Relaxed structures: CdBeH2F2

In CdBeH2F2, every Be atom was replaced by Cu or Hg. Each began in the structure of CdBeH2F2, and the atoms and the lattice relaxed within its symmetry.

CdBeH2F2 (Cmmm), unstable to distortion according to a learned potential, relaxed in rev-vdW-DF2 (VASP) (doubtful):
{"group": "Cmmm", "cell": {"a": 6.016, "b": 6.757, "c": 3.634}, "sites": [["Be", "2a", 0, 0, 0], ["Cd", "2c", 0, 0.5, 0.5], ["F", "4i", 0, 0.2135, 0], ["H", "4h", 0.2121, 0, 0.5]]}

CdHgH2F2 (Cmmm), unstable to distortion according to a learned potential, relaxed in rev-vdW-DF2 (VASP):
{"group": "Cmmm", "cell": {"a": 6.418, "b": 8.09, "c": 3.293}, "sites": [["Cd", "2c", 0, 0.5, 0.5], ["F", "4i", 0, 0.3135, 0], ["H", "4h", 0.1834, 0, 0.5], ["Hg", "2a", 0, 0, 0]]}
